Relaxed structures: CuCrS2

In CuCrS2, one Cr atom in 7 was replaced by Al, Sn or Pb. All runs used one cell of 28 atoms, in which the atoms and the lattice relaxed.

Al substituting for Cr in CuCrS2 (R3m), 1 in 7, spin-polarized, relaxed in r2SCAN (VASP):
{"group": "R3", "cell": {"a": 9.317, "c": 18.279}, "sites": [["Al", "3a", 0, 0, 0.4245], ["Cr", "9b", 0.0482, 0.8108, 0.0955], ["Cr", "9b", 0.1429, 0.4307, 0.4281], ["Cu", "3a", 0, 0, 0.57], ["Cu", "9b", 0.0475, 0.8115, 0.2417], ["Cu", "9b", 0.1421, 0.4311, 0.5748], ["S", "3a", 0, 0, 0.1736], ["S", "3a", 0, 0, 0.6921], ["S", "9b", 0.0469, 0.8093, 0.8407], ["S", "9b", 0.0476, 0.8092, 0.3615], ["S", "9b", 0.1399, 0.4255, 0.1747], ["S", "9b", 0.144, 0.429, 0.6943]]}

Al substituting for Cr in CuCrS2 (R3m), 1 in 7, spin-polarized, relaxed in PBEsol (VASP):
{"group": "R3", "cell": {"a": 9.2, "c": 18.063}, "sites": [["Al", "3a", 0, 0, 0.8528], ["Cr", "9b", 0.0484, 0.8113, 0.5245], ["Cr", "9b", 0.1428, 0.4312, 0.8571], ["Cu", "3a", 0, 0, 0.9982], ["Cu", "9b", 0.0466, 0.8105, 0.6695], ["Cu", "9b", 0.1437, 0.4322, 0.0032], ["S", "3a", 0, 0, 0.1212], ["S", "3a", 0, 0, 0.6018], ["S", "9b", 0.0467, 0.8093, 0.2689], ["S", "9b", 0.0483, 0.8064, 0.79], ["S", "9b", 0.1386, 0.4244, 0.6034], ["S", "9b", 0.1442, 0.4292, 0.1236]]}

Pb substituting for Cr in CuCrS2 (R3m), 1 in 7, spin-polarized, relaxed in r2SCAN (VASP):
{"group": "R3", "cell": {"a": 9.496, "c": 18.31}, "sites": [["Cr", "9b", 0.0432, 0.2317, 0.2373], ["Cr", "9b", 0.1438, 0.7092, 0.57], ["Cu", "3a", 0, 0, 0.4308], ["Cu", "9b", 0.0356, 0.2318, 0.0899], ["Cu", "9b", 0.1405, 0.7135, 0.4273], ["Pb", "3a", 0, 0, 0.5901], ["S", "3a", 0, 0, 0.3067], ["S", "3a", 0, 0, 0.8228], ["S", "9b", 0.0415, 0.2348, 0.9699], ["S", "9b", 0.0476, 0.2504, 0.488], ["S", "9b", 0.1056, 0.7219, 0.3106], ["S", "9b", 0.1436, 0.7107, 0.8255]]}

Pb substituting for Cr in CuCrS2 (R3m), 1 in 7, spin-polarized, relaxed in PBEsol (VASP):
{"group": "R3", "cell": {"a": 9.372, "c": 18.026}, "sites": [["Cr", "9b", 0.0436, 0.2317, 0.2366], ["Cr", "9b", 0.1438, 0.7092, 0.5692], ["Cu", "3a", 0, 0, 0.4319], ["Cu", "9b", 0.0387, 0.2323, 0.0903], ["Cu", "9b", 0.14, 0.7133, 0.4274], ["Pb", "3a", 0, 0, 0.5944], ["S", "3a", 0, 0, 0.3062], ["S", "3a", 0, 0, 0.8224], ["S", "9b", 0.041, 0.2349, 0.969], ["S", "9b", 0.0473, 0.2488, 0.489], ["S", "9b", 0.0997, 0.7235, 0.3101], ["S", "9b", 0.1438, 0.7108, 0.8252]]}
